Relaxed structures: YAlO3

In YAlO3, every Al atom was replaced by Sc or Ga. Each began in the structure of YAlO3, and the atoms and the lattice relaxed within its symmetry.

YScO3 (R-3c), unstable to distortion according to a learned potential, relaxed in PBE (VASP):
{"group": "R-3c", "cell": {"a": 5.67, "c": 13.739}, "sites": [["O", "18e", 0, 0.3857, 0.25], ["Sc", "6b", 0, 0, 0], ["Y", "6a", 0, 0, 0.25]]}

YGaO3 (R-3c), held on the lattice of YAlO3, relaxed in PBE (VASP):
{"group": "R-3c", "cell": {"a": 5.305, "c": 12.751}, "sites": [["Ga", "6b", 0, 0, 0], ["O", "18e", 0, 0.4093, 0.25], ["Y", "6a", 0, 0, 0.25]]}
